Relaxed structures: TiW

Films of TiW with (010) faces were cut to different thicknesses. Each has the bulk's composition, and bare surfaces. Indices refer to the conventional cell of the ordered crystal (Cmmm). On the cubic axes of the simpler crystal in which Ti and W aren't told apart, (010) is of the type {110}. The in-plane lattice was held at the bulk's, and all atoms relaxed.

The (010) surface of TiW (Cmmm), 6.8 Å film, relaxed in PBE (VASP):
6
Lattice="4.4713 0 0 0 3.1755 0 0 0 17.5549" pbc="T T F"
Ti 2.236 0 6.476
W 0 1.588 6.645
W 0 0 8.777
Ti 2.236 1.588 8.777
W 0 1.588 10.91
Ti 2.236 0 11.079

The (010) surface of TiW (Cmmm), 9.1 Å film, relaxed in PBE (VASP):
8
Lattice="4.4713 0 0 0 3.1755 0 0 0 19.8323" pbc="T T F"
Ti 2.236 0 6.491
W 0 1.588 6.701
Ti 2.236 1.588 8.734
W 0 0 8.784
W 0 1.588 11.048
Ti 2.236 0 11.098
W 0 0 13.131
Ti 2.236 1.588 13.342

The (010) surface of TiW (Cmmm), 11.4 Å film, relaxed in PBE (VASP):
10
Lattice="4.4713 0 0 0 3.1755 0 0 0 22.1097" pbc="T T F"
Ti 2.236 0 6.45
W 0 1.588 6.703
Ti 2.236 1.588 8.71
W 0 0 8.813
Ti 2.236 0 11.055
W 0 1.588 11.055
W 0 0 13.297
Ti 2.236 1.588 13.4
W 0 1.588 15.407
Ti 2.236 0 15.66

The (010) surface of TiW (Cmmm), 13.7 Å film, relaxed in PBE (VASP):
12
Lattice="4.4713 0 0 0 3.1755 0 0 0 24.3871" pbc="T T F"
Ti 2.236 0 6.436
W 0 1.588 6.698
Ti 2.236 1.588 8.695
W 0 0 8.82
Ti 2.236 0 11.034
W 0 1.588 11.052
W 0 0 13.335
Ti 2.236 1.588 13.353
W 0 1.588 15.567
Ti 2.236 0 15.692
W 0 0 17.689
Ti 2.236 1.588 17.951
